Relaxed structures: Fe2PO5

In Fe2PO5, every O atom was replaced by S or Se. Each began in the structure of Fe2PO5, and the atoms and the lattice relaxed within its symmetry.

Fe2PO5 (Imma), spin-polarized, unstable to distortion according to a learned potential, relaxed in PBEsol (Quantum ESPRESSO):
{"group": "Imma", "cell": {"a": 5.341, "b": 5.341, "c": 12.458}, "sites": [["Fe", "4b", 0, 0, 0.5], ["Fe", "4d", 0.25, 0.25, 0.75], ["O", "4e", 0, 0.25, 0.6251], ["O", "8h", 0, 0.0091, 0.193], ["O", "8i", 0.2409, 0.25, 0.0569], ["P", "4e", 0, 0.25, 0.125]]}

Fe2PO5 (started in Imma), spin-polarized, unstable to distortion according to a learned potential, relaxed in r2SCAN (VASP):
{"group": "I4_1/amd", "origin": 2, "cell": {"a": 5.34, "c": 12.479}, "sites": [["Fe", "8d", 0, 0, 0.5], ["O", "4b", 0, 0.25, 0.375], ["O", "16h", 0, 0.0115, 0.8073], ["P", "4a", 0, 0.25, 0.875]]}
